Relaxed structures: K2CuSbCl6

In K2CuSbCl6, every Sb atom was replaced by P, As or Bi. Each began in the structure of K2CuSbCl6, and the atoms and the lattice relaxed within its symmetry.

K2CuSbCl6 (Fm-3m), unstable to distortion according to a learned potential, relaxed in PBEsol (GPAW):
{"group": "Fm-3m", "cell": {"a": 10.139}, "sites": [["Cl", "24e", 0, 0, 0.2402], ["Cu", "4a", 0, 0, 0], ["K", "8c", 0.25, 0.25, 0.25], ["Sb", "4b", 0, 0, 0.5]]}

K2CuSbCl6 (Fm-3m), unstable to distortion according to a learned potential, relaxed in rev-vdW-DF2 (CP2K):
{"group": "Fm-3m", "cell": {"a": 10.289}, "sites": [["Cl", "24e", 0, 0, 0.2393], ["Cu", "4a", 0, 0, 0], ["K", "8c", 0.25, 0.25, 0.25], ["Sb", "4b", 0, 0, 0.5]]}

K2CuPCl6 (Fm-3m), unstable to distortion according to a learned potential, relaxed in rev-vdW-DF2 (CP2K):
{"group": "Fm-3m", "cell": {"a": 9.813}, "sites": [["Cl", "24e", 0, 0, 0.2507], ["Cu", "4a", 0, 0, 0], ["K", "8c", 0.25, 0.25, 0.25], ["P", "4b", 0, 0, 0.5]]}

K2CuAsCl6 (Fm-3m), unstable to distortion according to a learned potential, relaxed in rev-vdW-DF2 (CP2K):
{"group": "Fm-3m", "cell": {"a": 9.973}, "sites": [["As", "4b", 0, 0, 0.5], ["Cl", "24e", 0, 0, 0.2465], ["Cu", "4a", 0, 0, 0], ["K", "8c", 0.25, 0.25, 0.25]]}

K2CuBiCl6 (Fm-3m), unstable to distortion according to a learned potential, relaxed in PBEsol (GPAW):
{"group": "Fm-3m", "cell": {"a": 10.257}, "sites": [["Bi", "4b", 0, 0, 0.5], ["Cl", "24e", 0, 0, 0.2375], ["Cu", "4a", 0, 0, 0], ["K", "8c", 0.25, 0.25, 0.25]]}

K2CuBiCl6 (Fm-3m), unstable to distortion according to a learned potential, relaxed in rev-vdW-DF2 (CP2K):
{"group": "Fm-3m", "cell": {"a": 10.399}, "sites": [["Bi", "4b", 0, 0, 0.5], ["Cl", "24e", 0, 0, 0.2372], ["Cu", "4a", 0, 0, 0], ["K", "8c", 0.25, 0.25, 0.25]]}

K2CuAsCl6 (Fm-3m), held on the lattice of K2CuSbCl6, relaxed in PBEsol (GPAW):
{"group": "Fm-3m", "cell": {"a": 10.139}, "sites": [["As", "4b", 0, 0, 0.5], ["Cl", "24e", 0, 0, 0.2487], ["Cu", "4a", 0, 0, 0], ["K", "8c", 0.25, 0.25, 0.25]]}

K2CuAsCl6 (Fm-3m), held on the lattice of K2CuSbCl6, relaxed in rev-vdW-DF2 (CP2K):
{"group": "Fm-3m", "cell": {"a": 10.29}, "sites": [["As", "4b", 0, 0, 0.5], ["Cl", "24e", 0, 0, 0.2484], ["Cu", "4a", 0, 0, 0], ["K", "8c", 0.25, 0.25, 0.25]]}
